Computed properties of ZrNb3O8 (C222)

ZrNb3O8 was derived from ZrTi3O8 (C222; itself made from TiO2 by substitution) by replacing Ti by Nb.

Method
Structure relaxed by PBEsol in the program GPAW. Relaxed separately: the machine-learned potential MACE-MPA-0.

Computing times, on virtual CPUs of a shared server
Method | k-points | One run
PBEsol (GPAW) | 6×6×6 | 3.3 min on 8 CPUs
MACE-MPA-0 | n/a | under 1 s on 1 CPU
One run is the wall time to compute the 12-atom cell from scratch, at fixed geometry with those k-points, plus any analysis of its bands, orbitals and charges, which differs between methods.

A machine-learned potential finds that this structure, once disturbed, distorts and gains at least 47 meV per atom. The density of states is a broadened average over interpolated bands, and can be 20% or more from the value at the Fermi level itself.

Structure
{"space_group": "C222 (No. 21)", "abc_angstrom": [5.706, 8.987, 5.71], "angles": [90, 90, 90], "sites": [["O", "4h", 0, 0.2606, 0.5], ["O", "8l", 0.2457, 0.0161, 0.7538], ["O", "4g", 0, 0.239, 0], ["Nb", "4k", 0.25, 0.75, 0.2453], ["Nb", "2a", 0, 0, 0], ["Zr", "2c", 0, 0.5, 0.5]]}

Properties
Property | Method and value
Formation energy (eV/atom) | PBEsol gives −2.755, MACE-MPA-0 gives −2.793
Volume per atom (Å³) | PBEsol gives 12.20, MACE-MPA-0 gives 13.33
Density of states within 0.4 eV of E_F (states/eV per atom) | PBEsol gives 0.39

It has no band gap in PBEsol, and the states at the Fermi level are mainly Nb d.

Stability
At 0 K, MACE-MPA-0 finds it unstable, with imaginary vibration at the zone centre (down to 74i cm⁻¹).